CdHg3Se2Te2 (Cmm2)

The starting structure is that of HgTe (F-43m), with 1/4 of the Hg replaced by Cd and 1/2 of the Te replaced by Se in one ordered arrangement.

Method
We optimised the atoms and lattice with plane-wave PBE in VASP, keeping the symmetry. We then ran the hybrid r2SCAN0 (VASP) on the result. For comparison we relaxed it with the machine-learned potential MACE-MPA-0 and r2SCAN (VASP).

Computing times, on virtual CPUs of a shared server
Method | k-points | One run
PBE (VASP) | 4×4×4 | 2.3 min on 1 CPU
r2SCAN (VASP) | 4×4×4 | 2.9 min on 2 CPUs
r2SCAN0 (VASP) | 2×2×2 | 3.8 min on 1 CPU
MACE-MPA-0 | n/a | under 1 s on 1 CPU
One run is the wall time to compute the 8-atom cell from scratch, at fixed geometry with those k-points, plus any analysis of its bands, orbitals and charges, which differs between methods.

Spin-orbit coupling is left out of the properties listed below, though the crystal holds Hg and Te.

Properties
Property | Method and value
Band gap (eV) | PBE gives 0.00, r2SCAN0 gives 0.58, r2SCAN gives 0.00
Formation energy (eV/atom) | PBE gives −0.260, MACE-MPA-0 gives −0.283
Volume per atom (Å³) | PBE gives 33.59, MACE-MPA-0 gives 33.89, r2SCAN gives 32.44
Bulk modulus (GPa) | PBE gives 38
Shear modulus (GPa) | PBE gives 13
Debye temperature from elasticity (K) | PBE gives 141

It has no band gap in PBE.

Stability
At 0 K, PBE finds no imaginary vibration at the zone centre, though MACE-MPA-0 finds a vibration that is very soft or unstable.

Structure
The crystal is orthorhombic (Cmm2). Its primitive cell in fractional coordinates:
a, b, c = 6.455, 6.455, 6.448 Å; α, β, γ = 90°, 90°, 90.01°
Se 0.7487 0.7487 0.7514
Se 0.2513 0.2513 0.7514
Cd 0 0 0.9734
Te 0.2456 0.7544 0.2491
Te 0.7544 0.2456 0.2491
Hg 0.5 0 0.5148
Hg 0 0.5 0.5148
Hg 0.5 0.5 0.996

Cd has 2 Se at 2.70 and 2 Te at 2.86 Å; Hg has 2 Se at 2.75 to 2.76 and 2 Te at 2.84 to 2.85 Å.